Relaxed structures: NbNi3

In NbNi3, every Nb atom was replaced by V, Cr or Ga. Each began in the structure of NbNi3, and the atoms and the lattice relaxed within its symmetry.

NbNi3 (R-3m), relaxed in PBEsol (VASP):
{"group": "R-3m", "cell": {"a": 5.075, "c": 19.236}, "sites": [["Nb", "3a", 0, 0, 0], ["Nb", "6c", 0, 0, 0.2176], ["Ni", "9e", 0, 0.5, 0], ["Ni", "18h", 0.0091, 0.5046, 0.2246]]}

VNi3 (R-3m), relaxed in PBEsol (VASP):
{"group": "R-3m", "cell": {"a": 4.926, "c": 18.482}, "sites": [["Ni", "9e", 0, 0.5, 0], ["Ni", "18h", 0.0015, 0.5008, 0.2237], ["V", "3a", 0, 0, 0], ["V", "6c", 0, 0, 0.2181]]}

CrNi3 (R-3m), spin-polarized, relaxed in PBEsol (VASP):
{"group": "R-3m", "cell": {"a": 4.943, "c": 18.103}, "sites": [["Cr", "3a", 0, 0, 0], ["Cr", "6c", 0, 0, 0.22], ["Ni", "9e", 0, 0.5, 0], ["Ni", "18h", 0.0025, 0.5013, 0.2229]]}

GaNi3 (R-3m), spin-polarized, relaxed in PBEsol (VASP):
{"group": "R-3m", "cell": {"a": 5.013, "c": 18.189}, "sites": [["Ga", "3a", 0, 0, 0], ["Ga", "6c", 0, 0, 0.222], ["Ni", "9e", 0, 0.5, 0], ["Ni", "18h", 0.0048, 0.5024, 0.2227]]}

VNi3 (R-3m), held on the lattice of NbNi3, relaxed in PBEsol (VASP):
{"group": "R-3m", "cell": {"a": 5.075, "c": 19.236}, "sites": [["Ni", "9e", 0, 0.5, 0], ["Ni", "18h", 0.0001, 0.5, 0.2242], ["V", "3a", 0, 0, 0], ["V", "6c", 0, 0, 0.2169]]}
